Relaxed structures: Ba2LaFe3O9

A uniaxial stress strained Ba2LaFe3O9 along [11-20]. Positive strain is tensile. Indices refer to the conventional cell of the ordered crystal (P-3m1). On the cubic axes of the simpler crystal in which Ba and La aren't told apart, [11-20] is of the type <110>. The atoms and the rest of the lattice relaxed, so that the only stress is the imposed one.

Ba2LaFe3O9 (P-3m1), -2% uniaxial strain along [11-20], spin-polarized, relaxed in LDA (VASP):
{"group": "C2/m", "cell": {"a": 9.451, "b": 5.317, "c": 6.643, "beta": 90.26}, "sites": [["Ba", "4i", 0.1669, 0.5, 0.3386], ["Fe", "2c", 0, 0, 0.5], ["Fe", "4i", 0.1668, 0.5, 0.8347], ["La", "2a", 0, 0, 0], ["O", "2b", 0, 0.5, 0], ["O", "4e", 0.25, 0.25, 0], ["O", "4i", 0.1617, 0, 0.3214], ["O", "8j", 0.0813, 0.2438, 0.6779]]}

Ba2LaFe3O9 (P-3m1), -1% uniaxial strain along [11-20], spin-polarized, relaxed in LDA (VASP):
{"group": "C2/m", "cell": {"a": 9.424, "b": 5.371, "c": 6.627, "beta": 90.13}, "sites": [["Ba", "4i", 0.1668, 0.5, 0.3386], ["Fe", "2c", 0, 0, 0.5], ["Fe", "4i", 0.1667, 0.5, 0.8349], ["La", "2a", 0, 0, 0], ["O", "2b", 0, 0.5, 0], ["O", "4e", 0.25, 0.25, 0], ["O", "4i", 0.1618, 0, 0.3216], ["O", "8j", 0.0811, 0.2434, 0.678]]}

Ba2LaFe3O9 (P-3m1), +1% uniaxial strain along [11-20], spin-polarized, relaxed in LDA (VASP):
{"group": "C2/m", "cell": {"a": 9.371, "b": 5.479, "c": 6.598, "beta": 90.14}, "sites": [["Ba", "4i", 0.1666, 0.5, 0.6612], ["Fe", "2c", 0, 0, 0.5], ["Fe", "4i", 0.1666, 0.5, 0.1647], ["La", "2a", 0, 0, 0], ["O", "2b", 0, 0.5, 0], ["O", "4e", 0.25, 0.25, 0], ["O", "4i", 0.1622, 0, 0.678], ["O", "8j", 0.0808, 0.2426, 0.3216]]}

Ba2LaFe3O9 (P-3m1), +2% uniaxial strain along [11-20], spin-polarized, relaxed in LDA (VASP):
{"group": "C2/m", "cell": {"a": 9.346, "b": 5.534, "c": 6.584, "beta": 90.27}, "sites": [["Ba", "4i", 0.1664, 0.5, 0.6611], ["Fe", "2c", 0, 0, 0.5], ["Fe", "4i", 0.1666, 0.5, 0.1644], ["La", "2a", 0, 0, 0], ["O", "2b", 0, 0.5, 0], ["O", "4e", 0.25, 0.25, 0], ["O", "4i", 0.1623, 0, 0.6779], ["O", "8j", 0.0807, 0.2421, 0.3215]]}

Ba2LaFe3O9 (P-3m1), +2% uniaxial strain along [11-20], other dimensions held, spin-polarized, relaxed in LDA (VASP):
{"group": "C2/m", "cell": {"a": 9.397, "b": 5.534, "c": 6.612, "beta": 90.0}, "sites": [["Ba", "4i", 0.1665, 0.5, 0.3387], ["Fe", "2c", 0, 0, 0.5], ["Fe", "4i", 0.1666, 0.5, 0.8356], ["La", "2a", 0, 0, 0], ["O", "2b", 0, 0.5, 0], ["O", "4e", 0.25, 0.25, 0], ["O", "4i", 0.1621, 0, 0.3217], ["O", "8j", 0.0807, 0.2423, 0.6784]]}
